Relaxed structures: Pb4SnSe2Te3

One point defect at a time was put into Pb4SnSe2Te3: Se vacancy (site 1 of 2); Te vacancy (site 3 of 3). The perfect cell has 30 atoms. Its lattice was held, and the atoms relaxed.

A neutral Se vacancy (site 1 of 2) in Pb4SnSe2Te3 (Imm2), 30-atom cell, relaxed in HSE06:
29
Lattice="4.4778 6.3837 0 8.9557 -6.3837 0 -2.2389 -3.1919 -11.2427" pbc="T T T"
Pb 6.717 0 -11.218
Te 4.495 -6.372 -8.985
Pb -0.043 -3.218 -9.034
Pb 4.478 -3.192 -8.967
Pb 8.998 -3.166 -9.034
Te 4.461 -0.012 -8.985
Te 0 0 -8.943
Te 2.245 -3.16 -6.702
Te 6.71 -3.223 -6.702
Pb 6.717 0 -6.722
Te 2.239 3.192 -6.707
Pb 7.078 -6.392 -6.437
Pb 1.878 0.008 -6.437
Pb 4.478 -3.192 -4.359
Pb 8.97 -3.072 -4.373
Se 4.489 -0.012 -4.402
Se 8.945 0.012 -4.402
Pb 4.464 3.072 -4.373
Sn 6.717 0 -2.454
Sn 2.361 -0.08 -2.385
Sn 11.072 0.08 -2.385
Se 6.745 -3.211 -2.279
Se 2.239 3.192 -2.279
Se 6.688 3.211 -2.279
Pb 8.939 -3.217 -0.186
Te 4.435 0.004 -0.189
Te 8.999 -0.004 -0.189
Pb 4.495 3.217 -0.186
Te 0 0 -0.141

A neutral Se vacancy (site 1 of 2) in Pb4SnSe2Te3 (Imm2), 30-atom cell, relaxed in PBEsol:
29
Lattice="4.4281 6.3095 0 8.8562 -6.3095 0 -2.2141 -3.1548 -11.1005" pbc="T T T"
Pb 6.642 0 -11.083
Pb -0.025 -3.165 -8.909
Pb 4.428 -3.155 -8.943
Pb 8.881 -3.145 -8.909
Te 4.497 -6.303 -8.818
Te 0 0 -8.839
Te 4.359 -0.007 -8.818
Te 6.633 -3.178 -6.641
Te 2.223 -3.131 -6.641
Pb 6.642 0 -6.567
Te 2.214 3.155 -6.616
Pb 6.841 -6.311 -6.35
Pb 2.015 0.002 -6.35
Se 4.432 0.002 -4.396
Se 8.852 -0.001 -4.396
Pb 4.428 -3.155 -4.276
Pb 8.843 -3.073 -4.296
Pb 4.441 3.073 -4.296
Sn 2.224 -0.038 -2.417
Sn 6.642 0 -2.384
Sn 11.06 0.038 -2.417
Se 2.214 3.155 -2.255
Se 6.642 -3.166 -2.221
Se 6.642 3.166 -2.221
Te 0 0 -0.195
Te 4.385 -0.003 -0.217
Te 8.9 0.003 -0.217
Pb 8.87 -3.164 -0.127
Pb 4.415 3.164 -0.127

A neutral Se vacancy (site 1 of 2) in Pb4SnSe2Te3 (Imm2), 30-atom cell, relaxed in r2SCAN:
29
Lattice="4.4872 6.3953 0 8.9745 -6.3953 0 -2.2436 -3.1977 -11.2509" pbc="T T T"
Pb 6.731 0 -11.224
Te 4.507 -6.383 -8.993
Pb -0.041 -3.226 -9.038
Pb 4.487 -3.198 -8.974
Pb 9.016 -3.169 -9.038
Te 0 0 -8.953
Te 4.468 -0.012 -8.993
Te 2.249 -3.164 -6.71
Te 6.725 -3.232 -6.71
Pb 6.731 0 -6.713
Te 2.244 3.198 -6.714
Pb 7.111 -6.404 -6.415
Pb 1.864 0.009 -6.415
Pb 4.487 -3.198 -4.358
Pb 8.991 -3.064 -4.366
Se 4.5 -0.011 -4.417
Se 8.962 0.011 -4.417
Pb 4.47 3.064 -4.366
Sn 6.731 0 -2.456
Sn 2.351 -0.088 -2.396
Sn 11.111 0.088 -2.396
Se 6.758 -3.212 -2.283
Se 2.244 3.198 -2.282
Se 6.704 3.212 -2.283
Pb 8.959 -3.22 -0.176
Te 0 0 -0.158
Te 4.44 0.003 -0.208
Te 9.021 -0.003 -0.208
Pb 4.503 3.22 -0.176

A neutral Te vacancy (site 3 of 3) in Pb4SnSe2Te3 (Imm2), 30-atom cell, relaxed in HSE06:
29
Lattice="4.4778 6.3837 0 8.9557 -6.3837 0 -2.2389 -3.1919 -11.2427" pbc="T T T"
Te 4.478 -6.384 -9.027
Pb 0 -3.192 -9.034
Te 0.025 0.034 -8.989
Te 4.453 -0.034 -8.989
Pb 4.883 -3.211 -8.802
Pb 8.55 -3.172 -8.802
Te 2.277 -3.258 -6.733
Te 11.156 -3.126 -6.733
Pb 6.697 -6.312 -6.619
Pb 6.737 -0.072 -6.619
Pb 2.239 0 -6.591
Se 8.865 -6.361 -4.49
Se 4.568 -0.022 -4.49
Se 8.956 0 -4.498
Pb 4.478 3.192 -4.407
Pb 4.399 -3.209 -4.315
Pb 9.034 -3.175 -4.315
Sn 6.652 -0.03 -2.426
Sn 11.259 0.03 -2.426
Se 6.717 -3.192 -2.264
Se 11.146 -3.172 -2.327
Sn 2.239 0 -2.266
Se 6.766 3.172 -2.327
Te 0.013 -0.011 -0.173
Te 4.465 0.011 -0.173
Pb 4.508 -3.184 -0.105
Pb 8.926 -3.2 -0.105
Te 8.956 0 -0.135
Pb 4.478 3.192 -0.04

A neutral Te vacancy (site 3 of 3) in Pb4SnSe2Te3 (Imm2), 30-atom cell, relaxed in PBEsol:
29
Lattice="4.4281 6.3095 0 8.8562 -6.3095 0 -2.2141 -3.1548 -11.1005" pbc="T T T"
Te 4.428 -6.31 -8.862
Pb 0 -3.155 -8.942
Te 0.019 0.024 -8.868
Te 4.41 -0.024 -8.868
Pb 4.695 -3.166 -8.74
Pb 8.59 -3.144 -8.74
Te 2.246 -3.253 -6.643
Te 11.039 -3.057 -6.643
Pb 6.645 -6.16 -6.533
Pb 6.64 -0.149 -6.533
Pb 2.214 0 -6.497
Se 8.842 -6.289 -4.385
Se 4.442 -0.021 -4.385
Se 8.856 0 -4.417
Pb 4.428 -3.155 -4.324
Pb 8.856 -3.154 -4.324
Pb 4.428 3.155 -4.333
Sn 6.632 -0.025 -2.391
Sn 11.081 0.025 -2.391
Se 11.022 -3.159 -2.283
Sn 2.214 0 -2.27
Se 6.691 3.159 -2.283
Se 6.642 -3.155 -2.224
Te 8.856 0 -0.167
Pb 8.848 -3.166 -0.113
Pb 4.437 -3.144 -0.113
Te 4.492 0.01 -0.099
Te 13.221 -0.01 -0.099
Pb 4.428 3.155 -0.129

A neutral Te vacancy (site 3 of 3) in Pb4SnSe2Te3 (Imm2), 30-atom cell, relaxed in r2SCAN:
29
Lattice="4.4872 6.3953 0 8.9745 -6.3953 0 -2.2436 -3.1977 -11.2509" pbc="T T T"
Te 4.487 -6.395 -9.038
Pb 0 -3.198 -9.043
Te 0.026 0.036 -8.997
Te 4.461 -0.036 -8.997
Pb 4.904 -3.219 -8.788
Pb 8.557 -3.177 -8.788
Te 2.282 -3.269 -6.739
Te 11.179 -3.126 -6.739
Pb 6.709 -6.313 -6.616
Pb 6.753 -0.082 -6.616
Pb 2.244 0 -6.587
Se 8.88 -6.374 -4.495
Se 4.581 -0.022 -4.495
Se 8.974 0 -4.499
Pb 4.487 3.198 -4.404
Pb 4.421 -3.212 -4.327
Pb 9.041 -3.184 -4.327
Sn 6.672 -0.031 -2.426
Sn 11.277 0.031 -2.426
Se 6.731 -3.198 -2.27
Se 11.164 -3.179 -2.338
Sn 2.244 0 -2.269
Se 6.785 3.179 -2.338
Te 0.012 -0.012 -0.178
Te 4.476 0.012 -0.178
Pb 4.515 -3.189 -0.107
Pb 8.946 -3.207 -0.107
Te 8.974 0 -0.139
Pb 4.487 3.198 -0.043
